Relaxed structures: PdSe2

In PdSe2, a fraction x of the Se atoms was replaced by S. Every composition used one cell of 12 atoms with 8 of these sites, and the atoms and the lattice relaxed.

PdSe2 (P-3m1), relaxed in LDA (SIESTA):
{"group": "P-3m1", "cell": {"a": 3.736, "c": 4.776}, "sites": [["Pd", "1a", 0, 0, 0], ["Se", "2d", "1/3", "2/3", 0.7263]]}

Pd4Se3S5 (P3m1), relaxed in BEEF-vdW (VASP):
{"group": "P3m1", "cell": {"a": 7.369, "c": 5.017}, "sites": [["Pd", "1b", "1/3", "2/3", 0.9922], ["Pd", "3d", 0.329, 0.1645, 0.9935], ["S", "1a", 0, 0, 0.231], ["S", "1c", "2/3", "1/3", 0.7663], ["S", "3d", 0.1681, 0.3363, 0.7447], ["Se", "3d", 0.0017, 0.5008, 0.2653]]}

Pd4Se3S5 (P3m1), relaxed in LDA (SIESTA):
{"group": "P3m1", "cell": {"a": 7.233, "c": 4.556}, "sites": [["Pd", "1c", "2/3", "1/3", 0.0128], ["Pd", "3d", 0.1697, 0.3394, 0.0087], ["S", "1a", 0, 0, 0.2528], ["S", "1b", "1/3", "2/3", 0.7455], ["S", "3d", 0.5007, 0.0015, 0.277], ["Se", "3d", 0.3348, 0.1674, 0.7107]]}

Pd2SeS3 (P-3m1), relaxed in rVV10 (our DFT code):
{"group": "P-3m1", "cell": {"a": 7.356, "c": 4.87}, "sites": [["Pd", "1a", 0, 0, 0], ["Pd", "3e", 0, 0.5, 0], ["S", "6i", 0.169, 0.3381, 0.2477], ["Se", "2d", "1/3", "2/3", 0.6985]]}
